Computed properties of ZnSnSe (P3m1)

This crystal was modelled from HgGeTe (P3m1) by replacing Hg by Zn, then replacing Te by Se, then replacing Ge by Sn.

Structure relaxed by r2SCAN in our DFT code. Also run on that structure: RPA@r2SCAN (VASP). Relaxed separately: the hybrid HSE06 (our DFT code) and PBEsol (our DFT code).

Computing times, on virtual CPUs of a shared AMD EPYC server
Method | k-points | One run
r2SCAN (our DFT code) | 11×11×7 | 36 s on 1 CPU
r2SCAN (VASP) | 11×11×7 | not given
PBEsol (our DFT code) | 11×11×7 | 22 s on 1 CPU
r2SCAN+SOC (our DFT code) | 11×11×7 | 69 s on 1 CPU
OFR2 (VASP) | 11×11×7 | not given
HSE06 (our DFT code) | 9×9×6 | 74 s on 2 CPUs
RPA@r2SCAN (VASP) | n/a | not given
One run is the wall time to compute the 3-atom cell from scratch, at fixed geometry with those k-points, plus any analysis of its bands, orbitals and charges, which differs between methods. The RPA's time for a cell covers about twenty starts of its program, on the primitive cell and several k-meshes, which count as one run.

The RPA's numerical error is about 5 meV per atom in a crystal with a clear gap and 15 in one without, or at times three times that, so it doesn't resolve smaller differences. HSE06 tends to make a metal's bands too wide and its moments too large, so a GGA is often nearer to measurement. The density of states is a broadened average over interpolated bands, and can be 20% or more from the value at the Fermi level itself.

The crystal is trigonal (P3m1). Its primitive cell in extended XYZ format, in Å:
3
Lattice="1.9285 -3.3402 0 -3.8569 0 0 0 0 -5.2329" pbc="T T T"
Sn -1.928 -1.113 -3.733
Se 0 -2.227 -1.694
Zn 0 0 -0.349

Property | Method and value
Formation energy (eV/atom) | r2SCAN gives −0.181, HSE06 gives −0.173, PBEsol gives −0.208, RPA@r2SCAN gives −0.203
Volume per atom (Å³) | r2SCAN gives 22.47, HSE06 gives 22.62, PBEsol gives 21.78
Bulk modulus (GPa) | HSE06 gives 52, PBEsol gives 58
Density of states at E_F (states/eV per atom) | r2SCAN gives 0.33, HSE06 gives 0.31, PBEsol gives 0.34
Shear modulus (GPa) | PBEsol gives 26
Debye temperature from elasticity (K) | PBEsol gives 234
Highest phonon at Γ (cm⁻¹) | PBEsol gives 158

It has no band gap in r2SCAN. It has none in HSE06 either.

At 0 K, PBEsol finds no imaginary vibration at the zone centre, though the machine-learned potential PET-MAD-S 1.6 finds almost no stiffness against one strain.